Crystal record: YSc2InN4 (R3m)

The starting structure is that of ScN (Fm-3m), with 1/4 of the Sc replaced by In and 1/4 of the Sc replaced by Y in one ordered arrangement.

We optimised the atoms and lattice with plane-wave PBE in Quantum ESPRESSO, keeping the symmetry. We then ran r2SCAN (VASP) on the result. For comparison we relaxed it with the machine-learned potential PET-MAD-S 1.6+D3(BJ).

Computing times, on virtual CPUs of a shared server
Method | k-points | One run
PBE (Quantum ESPRESSO) | 8×8×8 | 2.3 min on 8 CPUs
r2SCAN (VASP) | 8×8×8 | not given
PET-MAD-S 1.6+D3(BJ) | n/a | under 1 s on 1 CPU
One run is the wall time to compute the 8-atom cell from scratch, at fixed geometry with those k-points, plus any analysis of its bands, orbitals and charges, which differs between methods.

{"space_group": "R3m (No. 160, hexagonal axes)", "abc_angstrom": [3.312, 3.312, 31.967], "angles": [90, 90, 120], "sites": [["N", "3a", 0, 0, 0.3744], ["N", "3a", 0, 0, 0.1214], ["N", "3a", 0, 0, 0.8767], ["N", "3a", 0, 0, 0.629], ["Sc", "3a", 0, 0, 0.0001], ["Sc", "3a", 0, 0, 0.7471], ["Y", "3a", 0, 0, 0.4993], ["In", "3a", 0, 0, 0.252]]}

Y has 6 N at 2.37 to 2.39 Å; Sc has 6 N at 2.26 to 2.32 Å; In has 6 N at 2.34 to 2.37 Å.

Property | PBE | PET-MAD-S 1.6+D3(BJ) | r2SCAN
Band gap (eV) | 0.79 | n/a | 1.16
Formation energy (eV/atom) | −1.274 | −1.649 | n/a
Volume per atom (Å³) | 12.66 | 12.26 | n/a
Bulk modulus (GPa) | n/a | 182 | n/a

In PBE the gap is indirect; the valence edge is mainly N p; the conduction edge is mainly Sc d and Y d.

At 0 K, PET-MAD-S 1.6+D3(BJ) finds no imaginary vibration in a supercell of 32 atoms.